Crystal record: C6H18Si2Po (C2/c)

C6H18Si2Po was built from C6H18Si2Te (C2/c) by replacing Te by Po.

Structure relaxed by HSE06+D3 in the program VASP. Relaxed separately: r2SCAN+D3(BJ) (our DFT code) and the machine-learned potential PET-MAD-S 1.6+D3(BJ).

Computing times, on virtual CPUs of a shared AMD EPYC server
Method | k-points | One run
HSE06+D3 (VASP) | 3×3×2 | not given
r2SCAN+D3(BJ) (our DFT code) | 3×3×2 | 84 s on 2 CPUs
r2SCAN+rVV10 (our DFT code) | 3×3×2 | 47 s on 2 CPUs
PBE0 (VASP) | 2×2×1 | not given
PET-MAD-S 1.6+D3(BJ) | n/a | 1.4 s on 1 CPU
One run is the wall time to compute the 54-atom cell from scratch, at fixed geometry with those k-points, plus any analysis of its bands, orbitals and charges, which differs between methods. Semilocal runs correct the energies, forces and stresses of HSE06+D3 (VASP) for a coarse k-mesh, and a single run's time leaves them out.

The formation energy's elemental references include diamond-cubic C. Spin-orbit coupling splits the 6p bands of Po by 2 eV or more, so the gaps, masses and densities of states of a method without it are rough. HSE06+D3 (VASP): In tests on layered crystals, this functional mostly had a layer's own lattice within 1%, but put the layers 2 to 3% too far apart. The HSE06+D3 k-mesh is coarse, which can put its gap about 0.05 eV off.

Monoclinic, C2/c (No. 15), with a = 9.588 Å, b = 11.104 Å, c = 11.640 Å, β = 104.2°
H 8f (0.266, 0.2235, 0.0982), 8f (0.117, 0.2353, 0.1618), 8f (0.147, 0.1007, 0.0898), 8f (0.029, 0.2065, 0.6481), 8f (0.048, 0.7083, 0.0245), 8f (0.189, 0.1955, 0.5989), 8f (0.109, 0.0798, 0.3834), 8f (0.240, 0.4906, 0.0489), 8f (0.353, 0.4476, 0.1879)
C 8f (0.200, 0.1741, 0.1463), 8f (0.105, 0.7424, 0.1112), 8f (0.195, 0.0242, 0.3664)
Si 8f (0.310, 0.1158, 0.2908)
Po 4e (0, 0.4644, 1/4)

Band gap (eV): HSE06+D3 gives 4.28, r2SCAN+D3(BJ) gives 3.75
Formation energy (eV/atom): r2SCAN+D3(BJ) gives −0.233, PET-MAD-S 1.6+D3(BJ) gives −0.199
Volume per atom (Å³): HSE06+D3 gives 11.12, r2SCAN+D3(BJ) gives 10.98, PET-MAD-S 1.6+D3(BJ) gives 10.96
Bulk modulus (GPa): PET-MAD-S 1.6+D3(BJ) gives 8

In HSE06+D3 the gap is indirect.

At 0 K, rVV10 in our DFT code finds no imaginary vibration at the zone centre.